Relaxed structures: GeSi2O6

In GeSi2O6, a fraction x of the Ge atoms was replaced by Sn. Every composition used one cell of 18 atoms with 2 of these sites, and the atoms and the lattice relaxed.

SnGeSi4O12 (C2), relaxed in PBE (GPAW):
{"group": "C2", "cell": {"a": 14.424, "b": 4.979, "c": 9.108, "beta": 128.46}, "sites": [["Ge", "2a", 0, 0.4707, 0], ["O", "4c", 0.0628, 0.2646, 0.9235], ["O", "4c", 0.0635, 0.7116, 0.4158], ["O", "4c", 0.1171, 0.6724, 0.1839], ["O", "4c", 0.1221, 0.1893, 0.6985], ["O", "4c", 0.2161, 0.0604, 0.4437], ["O", "4c", 0.2167, 0.6009, 0.9323], ["Si", "4c", 0.1694, 0.7481, 0.399], ["Si", "4c", 0.17, 0.2897, 0.9058], ["Sn", "2b", 0, 0.9553, 0.5]]}
